Crystal record: Sn2GeCl8 (P21/c)

This crystal was built from Sn3F8 (P21/c) by replacing F by Cl, then replacing 33.3% of the Sn by Ge in an ordered pattern.

Structure relaxed by r2SCAN+rVV10 in our DFT code. Also run on that structure: the hybrid HSE06 (our DFT code) and the hybrid DD-RSH-CAM+SOC (our DFT code). Relaxed separately: rVV10 (our DFT code).

Computing times, on virtual CPUs of a shared AMD EPYC server
Method | k-points | One run
r2SCAN+rVV10 (our DFT code) | 4×3×2 | 55 s on 2 CPUs
r2SCAN+rVV10 (VASP) | 4×3×2 | not given
rVV10 (our DFT code) | 4×3×2 | 38 s on 2 CPUs
r2SCAN (our DFT code) | 4×3×2 | 31 s on 2 CPUs
DD-RSH-CAM+SOC (our DFT code) | 2×2×1 | 2.5 min on 6 CPUs
HSE06 (our DFT code) | 3×3×2 | 58 s on 4 CPUs
One run is the wall time to compute the 22-atom cell from scratch, at fixed geometry with those k-points, plus any analysis of its bands, orbitals and charges, which differs between methods. One run of DD-RSH-CAM+SOC (our DFT code) leaves out the run for its permittivity. Semilocal runs correct the energies, forces and stresses of HSE06 (our DFT code) for a coarse k-mesh, and a single run's time leaves them out.

DD-RSH-CAM is a range-separated dielectric-dependent hybrid on PBE, with full exact exchange at short range and a share 1/ε∞ at long range. Its range is here the published mean, and isn't fitted. By the cell's electronic permittivity in r2SCAN, 1/ε∞ is 22.3%. The HSE06 k-mesh is coarse, which can put its gap about 0.05 eV off.

{"space_group": "P21/c (No. 14)", "abc_angstrom": [6.862, 6.367, 13.96], "angles": [90, 111.46, 90], "sites": [["Cl", "4e", 0.3531, 0.4458, 0.2589], ["Cl", "4e", 0.8309, 0.3022, 0.0122], ["Cl", "4e", 0.3, 0.1819, 0.023], ["Cl", "4e", 0.0904, 0.9406, 0.1794], ["Ge", "2a", 0, 0, 0], ["Sn", "4e", 0.4215, 0.0715, 0.3432]]}

Sn has 3 Cl at 2.58 to 2.70 Å; Ge has 6 Cl at 2.28 to 2.38 Å.

Property | r2SCAN+rVV10 | HSE06 | rVV10 | DD-RSH-CAM+SOC
Band gap (eV) | 1.82 | 2.42 | 1.23 | 3.19
Formation energy (eV/atom) | −1.069 | n/a | −1.058 | n/a
Volume per atom (Å³) | 25.80 | n/a | 26.26 | n/a
Bulk modulus (GPa) | n/a | n/a | 21 | n/a
Harmonic-mean electron mass (m_e) | 2.307 | n/a | 2.641 | n/a
Harmonic-mean hole mass (m_e) | 1.09 | 1.00 | 1.38 | n/a

In r2SCAN+rVV10 the gap is nearly direct; the valence edge is mainly Cl p and Sn s; the conduction edge is mainly Cl p and Ge s.

At 0 K, rVV10 finds no imaginary vibration at the zone centre. Its r2SCAN+rVV10 energy of mixing from Sn3Cl8 and Ge3Cl8 in the P21/c structure is +24 meV/atom.